Relaxed structures: Sr6Ga9Al14Zn

A second Zn atom was put on Al sites at different distances from the first, in Zn-doped Sr2Ga3Al5. All runs used one cell of 30 atoms, in which the atoms and the lattice relaxed.

Sr6Ga9Al14Zn (C222), relaxed in r2SCAN:
{"group": "C222", "cell": {"a": 6.228, "b": 18.685, "c": 11.026}, "sites": [["Al", "2b", 0, 0.5, 0], ["Al", "2d", 0, 0, 0.5], ["Al", "4g", 0, 0.1663, 0], ["Al", "4h", 0, 0.1658, 0.5], ["Al", "4h", 0, 0.3334, 0.5], ["Al", "4k", 0.25, 0.25, 0.3629], ["Al", "8l", 0.2451, 0.4184, 0.6357], ["Ga", "2a", 0, 0, 0], ["Ga", "4g", 0, 0.3338, 0], ["Ga", "4k", 0.25, 0.25, 0.1312], ["Ga", "8l", 0.2499, 0.0833, 0.8675], ["Sr", "4k", 0.25, 0.25, 0.7548], ["Sr", "8l", 0.2488, 0.0833, 0.2463], ["Zn", "2c", 0, 0.5, 0.5]]}

Sr6Ga9Al14Zn (C222), relaxed in PBEsol:
{"group": "C222", "cell": {"a": 6.182, "b": 18.519, "c": 10.978}, "sites": [["Al", "2b", 0, 0.5, 0], ["Al", "2d", 0, 0, 0.5], ["Al", "4g", 0, 0.1663, 0], ["Al", "4h", 0, 0.1656, 0.5], ["Al", "4h", 0, 0.3333, 0.5], ["Al", "4k", 0.25, 0.25, 0.3619], ["Al", "8l", 0.244, 0.4187, 0.6364], ["Ga", "2a", 0, 0, 0], ["Ga", "4g", 0, 0.3339, 0], ["Ga", "4k", 0.25, 0.25, 0.1314], ["Ga", "8l", 0.25, 0.0833, 0.867], ["Sr", "4k", 0.25, 0.25, 0.7542], ["Sr", "8l", 0.2484, 0.0834, 0.2465], ["Zn", "2c", 0, 0.5, 0.5]]}

Sr6Ga9Al14Zn (C222), relaxed in r2SCAN+D3(BJ)-ATM:
{"group": "C222", "cell": {"a": 6.195, "b": 18.587, "c": 10.982}, "sites": [["Al", "2b", 0, 0.5, 0], ["Al", "2d", 0, 0, 0.5], ["Al", "4g", 0, 0.1663, 0], ["Al", "4h", 0, 0.1658, 0.5], ["Al", "4h", 0, 0.3334, 0.5], ["Al", "4k", 0.25, 0.25, 0.3626], ["Al", "8l", 0.2449, 0.4185, 0.6359], ["Ga", "2a", 0, 0, 0], ["Ga", "4g", 0, 0.3338, 0], ["Ga", "4k", 0.25, 0.25, 0.1313], ["Ga", "8l", 0.2499, 0.0833, 0.8673], ["Sr", "4k", 0.25, 0.25, 0.7546], ["Sr", "8l", 0.2488, 0.0833, 0.2463], ["Zn", "2c", 0, 0.5, 0.5]]}

Sr6Ga9Al13Zn2 (P1), close pair, relaxed in r2SCAN:
30
Lattice="4.3876 4.3828 0.0029 -8.7492 4.3567 -0.0131 0.0135 -0.0061 11.0769" pbc="T T T"
Ga -4.376 4.384 -0.008
Ga -6.555 4.36 1.476
Ga -2.172 4.364 1.452
Ga 2.199 4.375 1.47
Sr -4.379 2.183 2.721
Sr 0 2.175 2.729
Sr -4.361 6.557 2.701
Al 2.197 4.326 4.033
Al -6.57 4.413 4.043
Al -2.195 4.378 4.015
Al -2.161 2.173 5.53
Al 0.004 4.366 5.532
Zn -6.47 6.558 5.547
Al -4.377 4.435 5.56
Al -2.228 6.566 5.555
Al -4.378 8.65 5.557
Al -4.374 2.19 7.032
Al 0.086 2.157 7.013
Zn -4.367 6.543 7.074
Sr -6.548 4.36 8.329
Sr -2.179 4.374 8.349
Sr 2.227 4.359 8.338
Ga -4.369 2.178 9.602
Ga 0.015 2.18 9.588
Ga -4.357 6.551 9.565
Al -2.172 2.168 11.065
Ga 0.033 4.364 11.067
Al -6.541 6.535 11.06
Al -2.178 6.558 11.068
Ga -4.34 8.728 11.065

Sr6Ga9Al13Zn2 (P1), close pair, relaxed in PBEsol:
30
Lattice="4.3566 4.3492 0.0044 -8.6834 4.3194 -0.0145 0.0159 -0.0048 11.018" pbc="T T T"
Ga -4.342 4.347 -0.009
Ga -2.156 4.33 1.446
Ga -6.506 4.325 1.472
Ga 2.183 4.341 1.467
Sr -4.347 2.164 2.709
Sr -0.005 2.158 2.713
Sr -4.325 6.504 2.686
Al -2.183 4.343 3.982
Al 2.178 4.283 4.002
Al -6.525 4.384 4.012
Al -2.139 2.152 5.501
Al 0 4.336 5.503
Al -4.346 4.403 5.532
Zn -6.407 6.504 5.523
Al -2.207 6.514 5.529
Al -4.348 8.575 5.53
Al 0.1 2.14 6.981
Al -4.336 2.175 7.006
Zn -4.331 6.49 7.047
Sr -6.494 4.321 8.289
Sr -2.155 4.337 8.303
Sr 2.213 4.332 8.296
Ga -4.333 2.16 9.547
Ga 0.019 2.162 9.53
Ga -4.32 6.497 9.505
Al -2.152 2.152 11.005
Ga 0.036 4.328 11.008
Al -6.489 6.483 10.998
Al -2.158 6.507 11.008
Ga -4.303 8.658 11.005

Sr6Ga9Al13Zn2 (P1), close pair, relaxed in r2SCAN+D3(BJ)-ATM:
30
Lattice="4.3626 4.3582 0.0024 -8.7012 4.3342 -0.0131 0.013 -0.007 11.0345" pbc="T T T"
Ga -4.352 4.361 -0.008
Ga -2.161 4.34 1.449
Ga -6.519 4.337 1.473
Ga 2.186 4.35 1.465
Sr -4.355 2.172 2.713
Sr -0.001 2.163 2.719
Sr -4.337 6.522 2.692
Al 2.185 4.302 4.013
Al -6.534 4.392 4.025
Al -2.183 4.355 3.997
Al -2.15 2.161 5.508
Al 0.005 4.341 5.511
Al -4.353 4.409 5.539
Zn -6.438 6.524 5.525
Al -2.217 6.531 5.533
Al -4.354 8.603 5.536
Al 0.084 2.144 6.988
Al -4.35 2.177 7.008
Zn -4.346 6.506 7.047
Sr -6.512 4.336 8.297
Sr -2.168 4.349 8.315
Sr 2.213 4.335 8.306
Ga 0.014 2.168 9.549
Ga -4.335 6.515 9.524
Ga -4.345 2.166 9.562
Al -2.161 2.156 11.022
Ga -8.679 4.322 11.019
Ga 0.031 4.339 11.024
Al -6.505 6.498 11.018
Al -2.167 6.521 11.025

Sr6Ga9Al13Zn2 (C2), middle pair, relaxed in r2SCAN:
{"group": "C2", "cell": {"a": 6.217, "b": 18.582, "c": 11.037, "beta": 90.2}, "sites": [["Al", "2a", 0, 0.1663, 0], ["Al", "2a", 0, 0.4987, 0], ["Al", "2a", 0, 0.8335, 0], ["Al", "2b", 0, 0.1669, 0.5], ["Al", "2b", 0, 0.6665, 0.5], ["Al", "2b", 0, 0.8345, 0.5], ["Al", "2b", 0, 0.9989, 0.5], ["Al", "4c", 0.2356, 0.4167, 0.632], ["Al", "4c", 0.2473, 0.5818, 0.3644], ["Al", "4c", 0.2474, 0.2515, 0.3644], ["Ga", "2a", 0, 0.3346, 0], ["Ga", "2a", 0, 0.6671, 0], ["Ga", "2a", 0, 0.9998, 0], ["Ga", "4c", 0.2484, 0.5832, 0.1325], ["Ga", "4c", 0.2486, 0.2501, 0.1326], ["Ga", "4c", 0.2489, 0.9166, 0.1351], ["Sr", "4c", 0.2472, 0.9166, 0.7517], ["Sr", "4c", 0.2492, 0.7502, 0.2467], ["Sr", "4c", 0.2493, 0.0831, 0.2466], ["Zn", "2b", 0, 0.3311, 0.5], ["Zn", "2b", 0, 0.5023, 0.5]]}

Sr6Ga9Al13Zn2 (C2), middle pair, relaxed in PBEsol:
{"group": "C2", "cell": {"a": 6.169, "b": 18.431, "c": 10.986, "beta": 90.19}, "sites": [["Al", "2a", 0, 0.1665, 0], ["Al", "2a", 0, 0.4988, 0], ["Al", "2a", 0, 0.8337, 0], ["Al", "2b", 0, 0.1667, 0.5], ["Al", "2b", 0, 0.6666, 0.5], ["Al", "2b", 0, 0.8346, 0.5], ["Al", "2b", 0, 0.9988, 0.5], ["Al", "4c", 0.2331, 0.4167, 0.6324], ["Al", "4c", 0.2468, 0.5817, 0.3632], ["Al", "4c", 0.247, 0.2516, 0.3632], ["Ga", "2a", 0, 0.3345, 0], ["Ga", "2a", 0, 0.6669, 0], ["Ga", "2a", 0, 0.9996, 0], ["Ga", "4c", 0.2491, 0.5832, 0.1327], ["Ga", "4c", 0.2493, 0.2502, 0.1328], ["Ga", "4c", 0.2499, 0.9166, 0.1359], ["Sr", "4c", 0.2459, 0.9167, 0.7521], ["Sr", "4c", 0.2492, 0.7501, 0.2466], ["Sr", "4c", 0.2492, 0.0832, 0.2465], ["Zn", "2b", 0, 0.3305, 0.5], ["Zn", "2b", 0, 0.5029, 0.5]]}

Sr6Ga9Al13Zn2 (C2), middle pair, relaxed in r2SCAN+D3(BJ)-ATM:
{"group": "C2", "cell": {"a": 6.182, "b": 18.479, "c": 10.998, "beta": 90.18}, "sites": [["Al", "2a", 0, 0.1664, 0], ["Al", "2a", 0, 0.4987, 0], ["Al", "2a", 0, 0.8336, 0], ["Al", "2b", 0, 0.1667, 0.5], ["Al", "2b", 0, 0.6667, 0.5], ["Al", "2b", 0, 0.8343, 0.5], ["Al", "2b", 0, 0.9991, 0.5], ["Al", "4c", 0.2358, 0.4167, 0.632], ["Al", "4c", 0.2467, 0.5818, 0.3641], ["Al", "4c", 0.2469, 0.2515, 0.3641], ["Ga", "2a", 0, 0.3346, 0], ["Ga", "2a", 0, 0.667, 0], ["Ga", "2a", 0, 0.9997, 0], ["Ga", "4c", 0.2485, 0.5832, 0.1327], ["Ga", "4c", 0.2487, 0.2501, 0.1328], ["Ga", "4c", 0.2491, 0.9166, 0.1354], ["Sr", "4c", 0.2471, 0.9167, 0.7516], ["Sr", "4c", 0.2491, 0.7502, 0.2467], ["Sr", "4c", 0.2491, 0.0831, 0.2466], ["Zn", "2b", 0, 0.3311, 0.5], ["Zn", "2b", 0, 0.5023, 0.5]]}

Sr6Ga9Al13Zn2 (C222), far pair, relaxed in r2SCAN:
{"group": "C222", "cell": {"a": 6.218, "b": 18.577, "c": 11.043}, "sites": [["Al", "2b", 0, 0.5, 0], ["Al", "2c", 0, 0.5, 0.5], ["Al", "2d", 0, 0, 0.5], ["Al", "4g", 0, 0.167, 0], ["Al", "4h", 0, 0.3332, 0.5], ["Al", "4k", 0.25, 0.25, 0.3659], ["Al", "8l", 0.2446, 0.0851, 0.6353], ["Ga", "2a", 0, 0, 0], ["Ga", "4g", 0, 0.3329, 0], ["Ga", "4k", 0.25, 0.25, 0.134], ["Ga", "8l", 0.2499, 0.0834, 0.8672], ["Sr", "4k", 0.25, 0.25, 0.7524], ["Sr", "8l", 0.2488, 0.4166, 0.2466], ["Zn", "4h", 0, 0.1675, 0.5]]}

Sr6Ga9Al13Zn2 (C222), far pair, relaxed in PBEsol:
{"group": "C222", "cell": {"a": 6.17, "b": 18.426, "c": 10.991}, "sites": [["Al", "2b", 0, 0.5, 0], ["Al", "2c", 0, 0.5, 0.5], ["Al", "2d", 0, 0, 0.5], ["Al", "4g", 0, 0.1669, 0], ["Al", "4h", 0, 0.3333, 0.5], ["Al", "4k", 0.25, 0.25, 0.3651], ["Al", "8l", 0.2437, 0.0854, 0.6362], ["Ga", "2a", 0, 0, 0], ["Ga", "4g", 0, 0.3329, 0], ["Ga", "4k", 0.25, 0.25, 0.1344], ["Ga", "8l", 0.2498, 0.0834, 0.8668], ["Sr", "4k", 0.25, 0.25, 0.7527], ["Sr", "8l", 0.2484, 0.4167, 0.2467], ["Zn", "4h", 0, 0.1677, 0.5]]}

Sr6Ga9Al13Zn2 (C222), far pair, relaxed in r2SCAN+D3(BJ)-ATM:
{"group": "C222", "cell": {"a": 6.185, "b": 18.477, "c": 11.001}, "sites": [["Al", "2b", 0, 0.5, 0], ["Al", "2c", 0, 0.5, 0.5], ["Al", "2d", 0, 0, 0.5], ["Al", "4g", 0, 0.167, 0], ["Al", "4h", 0, 0.3333, 0.5], ["Al", "4k", 0.25, 0.25, 0.3659], ["Al", "8l", 0.2445, 0.0851, 0.6355], ["Ga", "2a", 0, 0, 0], ["Ga", "4g", 0, 0.3328, 0], ["Ga", "4k", 0.25, 0.25, 0.1343], ["Ga", "8l", 0.2499, 0.0834, 0.8671], ["Sr", "4k", 0.25, 0.25, 0.7523], ["Sr", "8l", 0.2488, 0.4166, 0.2467], ["Zn", "4h", 0, 0.1675, 0.5]]}

Sr2Ga3Al5 (C222), relaxed in r2SCAN+D3(BJ)-ATM:
{"group": "C222", "cell": {"a": 6.203, "b": 6.237, "c": 10.971}, "sites": [["Al", "2b", 0, 0.5, 0], ["Al", "2c", 0, 0.5, 0.5], ["Al", "2d", 0, 0, 0.5], ["Al", "4k", 0.25, 0.25, 0.6371], ["Ga", "2a", 0, 0, 0], ["Ga", "4k", 0.25, 0.25, 0.8687], ["Sr", "4k", 0.25, 0.25, 0.2456]]}
